Relaxed structures: Pd2GeSi

Films of Pd2GeSi with (010) faces were cut to different thicknesses. Each has the bulk's composition, and bare surfaces. Indices refer to the conventional cell of the ordered crystal (P21/m). The in-plane lattice was held at the bulk's, and all atoms relaxed.

Pd2GeSi (P21/m), relaxed in PBEsol (Quantum ESPRESSO):
{"group": "P2_1/m", "cell": {"a": 5.635, "b": 3.489, "c": 6.192, "beta": 90.04}, "sites": [["Ge", "2e", 0.1812, 0.75, 0.5783], ["Pd", "2e", 0.0089, 0.75, 0.1806], ["Pd", "2e", 0.4987, 0.25, 0.7014], ["Si", "2e", 0.3183, 0.25, 0.0732]]}

The (010) surface of Pd2GeSi (P21/m), 3.5 Å film, relaxed in PBEsol (Quantum ESPRESSO):
8
Lattice="6.1911 -0.0002 0 -0.0041 5.6338 0 0 0 14.748" pbc="T T F"
Ge 3.093 4.225 5.873
Si -0.001 1.408 6.492
Pd 1.669 0.001 7.372
Pd 1.667 2.817 7.375
Pd 4.52 2.816 7.373
Pd 4.518 5.633 7.376
Si -0.003 4.225 8.256
Ge 3.094 1.408 8.875

The (010) surface of Pd2GeSi (P21/m), 5.2 Å film, relaxed in PBEsol (Quantum ESPRESSO):
12
Lattice="6.1911 -0.0002 0 -0.0041 5.6338 0 0 0 16.496" pbc="T T F"
Ge 2.731 4.633 6.53
Si 0.311 1.808 6.714
Pd 4.337 2.769 6.71
Pd 5.055 5.555 6.662
Pd 1.172 0.038 8.248
Ge 3.531 1.02 8.248
Pd 1.877 2.866 8.248
Si 5.768 3.882 8.248
Si 0.311 1.808 9.782
Pd 4.337 2.769 9.786
Pd 5.055 5.555 9.834
Ge 2.731 4.633 9.966

The (010) surface of Pd2GeSi (P21/m), 7.0 Å film, relaxed in PBEsol (Quantum ESPRESSO):
16
Lattice="6.1911 -0.0002 0 -0.0041 5.6338 0 0 0 18.2439" pbc="T T F"
Ge 2.655 4.65 6.465
Si 0.282 1.806 6.736
Pd 4.301 2.799 6.742
Pd 5.013 5.566 6.672
Ge 3.505 1.023 8.236
Si 5.744 3.887 8.235
Pd 1.14 0.05 8.258
Pd 1.822 2.862 8.272
Si 0.443 1.747 10.009
Pd 4.365 2.771 9.972
Ge 2.682 4.611 10.008
Pd 5.047 5.584 9.986
Pd 1.886 2.835 11.502
Si 5.905 3.827 11.508
Pd 1.174 0.067 11.572
Ge 3.532 0.984 11.779
